Relaxed structures: CdZrCSe

A uniaxial stress strained CdZrCSe along [0001]. Positive strain is tensile. Indices refer to the conventional cell of the ordered crystal (P3m1). The atoms and the rest of the lattice relaxed, so that the only stress is the imposed one.

CdZrCSe (P3m1), relaxed in PBE (GPAW):
{"group": "P3m1", "cell": {"a": 4.024, "c": 6.589}, "sites": [["C", "1a", 0, 0, 0.3749], ["Cd", "1b", "1/3", "2/3", 0.4249], ["Se", "1b", "1/3", "2/3", 0.8823], ["Zr", "1a", 0, 0, 0.0779]]}

CdZrCSe (P3m1), -2% uniaxial strain along [0001], relaxed in PBE (GPAW):
{"group": "P3m1", "cell": {"a": 4.038, "c": 6.459}, "sites": [["C", "1a", 0, 0, 0.3783], ["Cd", "1b", "1/3", "2/3", 0.4264], ["Se", "1b", "1/3", "2/3", 0.8793], ["Zr", "1a", 0, 0, 0.076]]}

CdZrCSe (P3m1), -1% uniaxial strain along [0001], relaxed in PBE (GPAW):
{"group": "P3m1", "cell": {"a": 4.03, "c": 6.525}, "sites": [["C", "1a", 0, 0, 0.3766], ["Cd", "1b", "1/3", "2/3", 0.4259], ["Se", "1b", "1/3", "2/3", 0.8806], ["Zr", "1a", 0, 0, 0.077]]}

CdZrCSe (P3m1), +1% uniaxial strain along [0001], relaxed in PBE (GPAW):
{"group": "P3m1", "cell": {"a": 4.017, "c": 6.656}, "sites": [["C", "1a", 0, 0, 0.3733], ["Cd", "1b", "1/3", "2/3", 0.4237], ["Se", "1b", "1/3", "2/3", 0.8841], ["Zr", "1a", 0, 0, 0.0789]]}

CdZrCSe (P3m1), +2% uniaxial strain along [0001], relaxed in PBE (GPAW):
{"group": "P3m1", "cell": {"a": 4.014, "c": 6.722}, "sites": [["C", "1a", 0, 0, 0.3717], ["Cd", "1b", "1/3", "2/3", 0.4219], ["Se", "1b", "1/3", "2/3", 0.8866], ["Zr", "1a", 0, 0, 0.0799]]}

CdZrCSe (P3m1), +2% uniaxial strain along [0001], other dimensions held, relaxed in PBE (GPAW):
{"group": "P3m1", "cell": {"a": 4.023, "c": 6.722}, "sites": [["C", "1a", 0, 0, 0.3715], ["Cd", "1b", "1/3", "2/3", 0.4214], ["Se", "1b", "1/3", "2/3", 0.8873], ["Zr", "1a", 0, 0, 0.0797]]}
